Crystal record: RuNiAl (I4mm)

This crystal was derived from CoNiAl (I4mm; itself made from Al by substitution) by replacing Co by Ru.

We optimised the atoms and lattice with plane-wave PBE in VASP, keeping the symmetry. For comparison we relaxed it with the machine-learned potential PET-OMat-S.

Computing times, on virtual CPUs of a shared server
Method | k-points | One run
PBE (VASP) | 13×13×13 | 2 min on 1 CPU
PET-OMat-S | n/a | under 1 s on 1 CPU
One run is the wall time to compute the 3-atom cell from scratch, at fixed geometry with those k-points, plus any analysis of its bands, orbitals and charges, which differs between methods.

A machine-learned potential finds that this structure, once disturbed, distorts and gains at least 8 meV per atom. The density of states is a broadened average over interpolated bands, and can be 20% or more from the value at the Fermi level itself. The properties listed below are for a state with no moment on Ni. The Fermi velocity is from interpolated bands, which at times puts it 10 to 20% too low.

Tetragonal, I4mm (No. 107), with a = 2.898 Å, c = 9.118 Å
Al 2a (0, 0, 0.327)
Ru 2a (0, 0, 0.999)
Ni 2a (0, 0, 0.674)

Property | PBE | PET-OMat-S
Formation energy (eV/atom) | −0.289 | −0.279
Volume per atom (Å³) | 12.76 | 12.73
Bulk modulus (GPa) | n/a | 191
Density of states at E_F (states/eV per atom) | 1.26 | n/a
Mean Fermi velocity (10⁵ m/s) | 2.4 | n/a

It has no band gap in PBE, and the states at the Fermi level are mainly Ru d and Ni d.

At 0 K, PET-OMat-S finds it unstable, with imaginary vibration in a supercell of 24 atoms (down to 59i cm⁻¹).